Relaxed structures: Au2PbS3

A uniaxial stress strained Au2PbS3 along [010]. Positive strain is tensile. Indices refer to the conventional cell of the ordered crystal (Cc). The atoms and the rest of the lattice relaxed, so that the only stress is the imposed one.

Au2PbS3 (Cc), -0.5% uniaxial strain along [010], relaxed in PBE (ABINIT):
{"group": "Cc", "cell": {"a": 7.808, "b": 15.993, "c": 6.737, "beta": 91.56}, "sites": [["Au", "4a", 0.3545, 0.2298, 0.3896], ["Au", "4a", 0.3771, 0.2331, 0.896], ["Pb", "4a", 0.0805, 0.077, 0.0692], ["S", "4a", 0.0284, 0.071, 0.6903], ["S", "4a", 0.3197, 0.3252, 0.6415], ["S", "4a", 0.3925, 0.1325, 0.1424]]}

Au2PbS3 (Cc), +0.5% uniaxial strain along [010], relaxed in PBE (ABINIT):
{"group": "Cc", "cell": {"a": 7.782, "b": 16.154, "c": 6.702, "beta": 91.45}, "sites": [["Au", "4a", 0.3543, 0.2304, 0.3898], ["Au", "4a", 0.3768, 0.2335, 0.8962], ["Pb", "4a", 0.0805, 0.0773, 0.0696], ["S", "4a", 0.0292, 0.0697, 0.6888], ["S", "4a", 0.3191, 0.3253, 0.6418], ["S", "4a", 0.3928, 0.1334, 0.1427]]}

Au2PbS3 (Cc), +1% uniaxial strain along [010], relaxed in PBE (ABINIT):
{"group": "Cc", "cell": {"a": 7.769, "b": 16.234, "c": 6.684, "beta": 91.39}, "sites": [["Au", "4a", 0.3542, 0.2306, 0.3898], ["Au", "4a", 0.3766, 0.2336, 0.8963], ["Pb", "4a", 0.0806, 0.0775, 0.0699], ["S", "4a", 0.0296, 0.0691, 0.6882], ["S", "4a", 0.3188, 0.3254, 0.642], ["S", "4a", 0.393, 0.1337, 0.1428]]}

Au2PbS3 (Cc), +1% uniaxial strain along [010], other dimensions held, relaxed in PBE (ABINIT):
{"group": "Cc", "cell": {"a": 7.795, "b": 16.234, "c": 6.719, "beta": 91.55}, "sites": [["Au", "4a", 0.3545, 0.2309, 0.3889], ["Au", "4a", 0.3759, 0.2337, 0.8951], ["Pb", "4a", 0.0807, 0.0777, 0.0711], ["S", "4a", 0.0301, 0.0686, 0.6911], ["S", "4a", 0.3194, 0.3251, 0.6408], ["S", "4a", 0.3922, 0.1346, 0.1419]]}
